Relaxed structures: InAlP2

Biaxial strain was applied to InAlP2 in the (100) plane. Positive strain is tensile. Indices refer to the conventional cell of the ordered crystal (P-4m2). On the cubic axes of the simpler crystal in which Al and In aren't told apart, (100) is of the type {110}. The atoms and the rest of the lattice relaxed, so that the only stress is the imposed one.

InAlP2 (P-4m2), -3% biaxial strain in the (100) plane, relaxed in r2SCAN (our DFT code):
{"group": "Pmm2", "cell": {"a": 3.898, "b": 4.107, "c": 11.057}, "sites": [["Al", "1b", 0, 0.5, 0.1131], ["Al", "1c", 0.5, 0, 0.8827], ["In", "1b", 0, 0.5, 0.6324], ["In", "1c", 0.5, 0, 0.3623], ["P", "1a", 0, 0, 0.0023], ["P", "1a", 0, 0, 0.5023], ["P", "1d", 0.5, 0.5, 0.2308], ["P", "1d", 0.5, 0.5, 0.774]]}

InAlP2 (P-4m2), -3% biaxial strain in the (100) plane, relaxed in PBEsol (our DFT code):
{"group": "Pmm2", "cell": {"a": 3.889, "b": 4.103, "c": 11.001}, "sites": [["Al", "1b", 0, 0.5, 0.113], ["Al", "1c", 0.5, 0, 0.8824], ["In", "1b", 0, 0.5, 0.6322], ["In", "1c", 0.5, 0, 0.3623], ["P", "1a", 0, 0, 0.0025], ["P", "1a", 0, 0, 0.5025], ["P", "1d", 0.5, 0.5, 0.2313], ["P", "1d", 0.5, 0.5, 0.7738]]}

InAlP2 (P-4m2), -3% biaxial strain in the (100) plane, relaxed in LDA (CP2K):
{"group": "Pmm2", "cell": {"a": 3.861, "b": 4.073, "c": 10.93}, "sites": [["Al", "1b", 0, 0.5, 0.1131], ["Al", "1c", 0.5, 0, 0.8825], ["In", "1b", 0, 0.5, 0.6323], ["In", "1c", 0.5, 0, 0.3623], ["P", "1a", 0, 0, 0.0024], ["P", "1a", 0, 0, 0.5024], ["P", "1d", 0.5, 0.5, 0.231], ["P", "1d", 0.5, 0.5, 0.7741]]}

InAlP2 (P-4m2), -1.5% biaxial strain in the (100) plane, relaxed in r2SCAN (our DFT code):
{"group": "Pmm2", "cell": {"a": 3.958, "b": 4.06, "c": 11.228}, "sites": [["Al", "1b", 0, 0.5, 0.1145], ["Al", "1c", 0.5, 0, 0.8836], ["In", "1b", 0, 0.5, 0.6336], ["In", "1c", 0.5, 0, 0.364], ["P", "1a", 0, 0, 0.001], ["P", "1a", 0, 0, 0.5011], ["P", "1d", 0.5, 0.5, 0.23], ["P", "1d", 0.5, 0.5, 0.7722]]}

InAlP2 (P-4m2), -1.5% biaxial strain in the (100) plane, relaxed in PBEsol (our DFT code):
{"group": "Pmm2", "cell": {"a": 3.949, "b": 4.053, "c": 11.171}, "sites": [["Al", "1b", 0, 0.5, 0.1146], ["Al", "1c", 0.5, 0, 0.8834], ["In", "1b", 0, 0.5, 0.6334], ["In", "1c", 0.5, 0, 0.3641], ["P", "1a", 0, 0, 0.0011], ["P", "1a", 0, 0, 0.5011], ["P", "1d", 0.5, 0.5, 0.2305], ["P", "1d", 0.5, 0.5, 0.7719]]}

InAlP2 (P-4m2), -1.5% biaxial strain in the (100) plane, relaxed in LDA (CP2K):
{"group": "Pmm2", "cell": {"a": 3.921, "b": 4.024, "c": 11.099}, "sites": [["Al", "1b", 0, 0.5, 0.1146], ["Al", "1c", 0.5, 0, 0.8834], ["In", "1b", 0, 0.5, 0.6334], ["In", "1c", 0.5, 0, 0.364], ["P", "1a", 0, 0, 0.0011], ["P", "1a", 0, 0, 0.5011], ["P", "1d", 0.5, 0.5, 0.2302], ["P", "1d", 0.5, 0.5, 0.7721]]}

InAlP2 (P-4m2), +1.5% biaxial strain in the (100) plane, relaxed in r2SCAN (our DFT code):
{"group": "Pmm2", "cell": {"a": 3.981, "b": 4.078, "c": 11.57}, "sites": [["Al", "1b", 0, 0.5, 0.1151], ["Al", "1c", 0.5, 0, 0.8834], ["In", "1b", 0, 0.5, 0.6334], ["In", "1c", 0.5, 0, 0.3646], ["P", "1a", 0, 0, 0.0008], ["P", "1a", 0, 0, 0.5009], ["P", "1d", 0.5, 0.5, 0.2305], ["P", "1d", 0.5, 0.5, 0.7712]]}

InAlP2 (P-4m2), +1.5% biaxial strain in the (100) plane, relaxed in PBEsol (our DFT code):
{"group": "Pmm2", "cell": {"a": 3.969, "b": 4.069, "c": 11.511}, "sites": [["Al", "1b", 0, 0.5, 0.1152], ["Al", "1c", 0.5, 0, 0.8832], ["In", "1b", 0, 0.5, 0.6331], ["In", "1c", 0.5, 0, 0.3647], ["P", "1a", 0, 0, 0.0009], ["P", "1a", 0, 0, 0.501], ["P", "1d", 0.5, 0.5, 0.2312], ["P", "1d", 0.5, 0.5, 0.7708]]}

InAlP2 (P-4m2), +1.5% biaxial strain in the (100) plane, relaxed in LDA (CP2K):
{"group": "Pmm2", "cell": {"a": 3.942, "b": 4.04, "c": 11.437}, "sites": [["Al", "1b", 0, 0.5, 0.1153], ["Al", "1c", 0.5, 0, 0.8831], ["In", "1b", 0, 0.5, 0.6331], ["In", "1c", 0.5, 0, 0.3647], ["P", "1a", 0, 0, 0.0009], ["P", "1a", 0, 0, 0.5009], ["P", "1d", 0.5, 0.5, 0.2309], ["P", "1d", 0.5, 0.5, 0.771]]}

InAlP2 (P-4m2), +3% biaxial strain in the (100) plane, relaxed in r2SCAN (our DFT code):
{"group": "Pmm2", "cell": {"a": 3.949, "b": 4.139, "c": 11.741}, "sites": [["Al", "1b", 0, 0.5, 0.1147], ["Al", "1c", 0.5, 0, 0.8828], ["In", "1b", 0, 0.5, 0.6324], ["In", "1c", 0.5, 0, 0.3639], ["P", "1a", 0, 0, 0.0014], ["P", "1a", 0, 0, 0.5016], ["P", "1d", 0.5, 0.5, 0.2315], ["P", "1d", 0.5, 0.5, 0.7716]]}

InAlP2 (P-4m2), +3% biaxial strain in the (100) plane, relaxed in PBEsol (our DFT code):
{"group": "Pmm2", "cell": {"a": 3.935, "b": 4.129, "c": 11.681}, "sites": [["Al", "1b", 0, 0.5, 0.1148], ["Al", "1c", 0.5, 0, 0.8824], ["In", "1b", 0, 0.5, 0.632], ["In", "1c", 0.5, 0, 0.364], ["P", "1a", 0, 0, 0.0016], ["P", "1a", 0, 0, 0.5017], ["P", "1d", 0.5, 0.5, 0.2322], ["P", "1d", 0.5, 0.5, 0.7712]]}

InAlP2 (P-4m2), +3% biaxial strain in the (100) plane, relaxed in LDA (CP2K):
{"group": "Pmm2", "cell": {"a": 3.909, "b": 4.1, "c": 11.606}, "sites": [["Al", "1b", 0, 0.5, 0.1149], ["Al", "1c", 0.5, 0, 0.8824], ["In", "1b", 0, 0.5, 0.632], ["In", "1c", 0.5, 0, 0.364], ["P", "1a", 0, 0, 0.0015], ["P", "1a", 0, 0, 0.5017], ["P", "1d", 0.5, 0.5, 0.232], ["P", "1d", 0.5, 0.5, 0.7713]]}

InAlP2 (P-4m2), +3% biaxial strain in the (100) plane, other dimensions held, relaxed in r2SCAN (our DFT code):
{"group": "Pmm2", "cell": {"a": 4.018, "b": 4.139, "c": 11.741}, "sites": [["Al", "1b", 0, 0.5, 0.1152], ["Al", "1c", 0.5, 0, 0.8833], ["In", "1b", 0, 0.5, 0.6331], ["In", "1c", 0.5, 0, 0.3646], ["P", "1a", 0, 0, 0.0008], ["P", "1a", 0, 0, 0.501], ["P", "1d", 0.5, 0.5, 0.2309], ["P", "1d", 0.5, 0.5, 0.771]]}

InAlP2 (P-4m2), +3% biaxial strain in the (100) plane, other dimensions held, relaxed in PBEsol (our DFT code):
{"group": "Pmm2", "cell": {"a": 4.009, "b": 4.129, "c": 11.681}, "sites": [["Al", "1b", 0, 0.5, 0.1154], ["Al", "1c", 0.5, 0, 0.883], ["In", "1b", 0, 0.5, 0.6329], ["In", "1c", 0.5, 0, 0.3648], ["P", "1a", 0, 0, 0.0009], ["P", "1a", 0, 0, 0.501], ["P", "1d", 0.5, 0.5, 0.2315], ["P", "1d", 0.5, 0.5, 0.7705]]}

InAlP2 (P-4m2), +3% biaxial strain in the (100) plane, other dimensions held, relaxed in LDA (CP2K):
{"group": "Pmm2", "cell": {"a": 3.981, "b": 4.1, "c": 11.606}, "sites": [["Al", "1b", 0, 0.5, 0.1155], ["Al", "1c", 0.5, 0, 0.8829], ["In", "1b", 0, 0.5, 0.6328], ["In", "1c", 0.5, 0, 0.3649], ["P", "1a", 0, 0, 0.0009], ["P", "1a", 0, 0, 0.501], ["P", "1d", 0.5, 0.5, 0.2314], ["P", "1d", 0.5, 0.5, 0.7706]]}
